Relaxed structures: InAlN2

Films of InAlN2 with (100) faces were cut to different thicknesses. Each has the bulk's composition, and bare surfaces. Indices refer to the conventional cell of the ordered crystal (Pna21). The in-plane lattice was held at the bulk's, and all atoms relaxed.

InAlN2 (Pna21), relaxed in PBE (Quantum ESPRESSO):
{"group": "Pna2_1", "cell": {"a": 5.76, "b": 6.694, "c": 5.409}, "sites": [["Al", "4a", 0.0762, 0.1256, 0.0045], ["In", "4a", 0.0908, 0.6236, 0.0021], ["N", "4a", 0.0599, 0.1034, 0.3561], ["N", "4a", 0.1041, 0.6469, 0.4073]]}

The (100) surface of InAlN2 (Pna21), 5.8 Å film, relaxed in PBE (Quantum ESPRESSO):
16
Lattice="6.6936 0 0 0 5.4088 0 0 0 17.0863" pbc="T T F"
N 5.725 0.529 6.591
N 2.678 0.833 6.758
In 5.792 2.583 6.797
Al 2.544 2.573 7.103
Al 4.165 0.006 7.439
In 0.89 5.399 7.355
N 4.047 3.535 7.468
N 0.935 3.255 7.671
N 4.281 0.551 9.416
N 0.7 0.83 9.618
Al 0.818 2.711 9.648
In 4.237 2.695 9.731
Al 5.891 5.277 9.984
N 6.024 3.538 10.328
In 2.445 5.288 10.29
N 2.378 3.234 10.495

The (100) surface of InAlN2 (Pna21), 8.6 Å film, relaxed in PBE (Quantum ESPRESSO):
24
Lattice="6.6936 0 0 0 5.4088 0 0 0 19.9675" pbc="T T F"
N 5.722 0.514 6.551
In 5.801 2.565 6.731
N 2.66 0.815 6.802
Al 2.526 2.566 7.053
In 0.849 0.014 7.48
Al 4.18 0.02 7.48
N 4.043 3.525 7.451
N 0.931 3.252 7.688
N 4.333 0.51 9.41
N 0.684 0.793 9.603
Al 0.814 2.684 9.585
In 4.209 2.7 9.563
N 6.01 3.497 10.365
In 2.484 5.405 10.404
Al 5.879 5.388 10.383
N 2.361 3.215 10.558
N 5.763 0.548 12.28
N 2.65 0.821 12.516
Al 2.514 2.725 12.488
In 5.845 2.718 12.488
Al 4.168 5.27 12.914
N 4.034 3.519 13.165
In 0.892 5.269 13.236
N 0.972 3.218 13.416

The (100) surface of InAlN2 (Pna21), 11.5 Å film, relaxed in PBE (Quantum ESPRESSO):
32
Lattice="6.6936 0 0 0 5.4088 0 0 0 22.8487" pbc="T T F"
N 5.731 0.508 6.554
In 5.81 2.56 6.722
N 2.658 0.811 6.796
Al 2.526 2.563 7.037
N 4.046 3.522 7.443
In 0.853 0.017 7.512
Al 4.181 0.022 7.479
N 0.937 3.249 7.693
N 4.334 0.503 9.395
In 4.203 2.687 9.533
N 0.691 0.786 9.629
Al 0.826 2.674 9.578
N 6.009 3.495 10.352
Al 5.863 5.399 10.411
In 2.513 0.006 10.461
N 2.366 3.218 10.572
N 5.713 0.514 12.277
Al 2.516 2.694 12.438
In 5.86 2.71 12.387
N 2.663 0.791 12.497
N 4.037 3.49 13.22
In 0.856 5.391 13.315
Al 4.173 5.379 13.271
N 0.988 3.207 13.454
N 4.284 0.545 15.155
In 4.2 2.721 15.337
N 0.699 0.817 15.405
Al 0.834 2.726 15.37
Al 5.873 5.267 15.811
N 6.005 3.516 16.053
In 2.463 5.265 16.127
N 2.385 3.213 16.295

The (100) surface of InAlN2 (Pna21), 14.4 Å film, relaxed in PBE (Quantum ESPRESSO):
40
Lattice="6.6936 0 0 0 5.4088 0 0 0 25.7299" pbc="T T F"
N 5.729 0.506 6.559
In 5.807 2.558 6.722
N 2.656 0.809 6.79
Al 2.524 2.56 7.032
N 4.042 3.52 7.443
In 0.854 0.016 7.515
Al 4.176 0.021 7.481
N 0.936 3.248 7.692
N 4.326 0.499 9.396
In 4.195 2.683 9.53
N 0.691 0.783 9.629
Al 0.825 2.672 9.574
N 6.006 3.493 10.347
Al 5.859 5.4 10.41
In 2.509 0.009 10.485
N 2.361 3.217 10.577
N 5.709 0.51 12.265
Al 2.507 2.686 12.433
In 5.866 2.698 12.366
N 2.656 0.786 12.519
N 4.037 3.49 13.211
Al 4.187 5.39 13.297
In 0.827 5.403 13.364
N 0.985 3.214 13.465
N 4.333 0.513 15.153
In 4.185 2.713 15.245
Al 0.834 2.695 15.32
N 0.688 0.789 15.383
N 6.003 3.488 16.101
In 2.499 5.387 16.2
Al 5.869 5.376 16.156
N 2.368 3.203 16.334
N 5.757 0.543 18.038
Al 2.517 2.725 18.249
In 5.84 2.72 18.215
N 2.651 0.815 18.287
Al 4.17 5.265 18.697
N 4.038 3.514 18.94
In 0.886 5.263 19.008
N 0.964 3.211 19.171
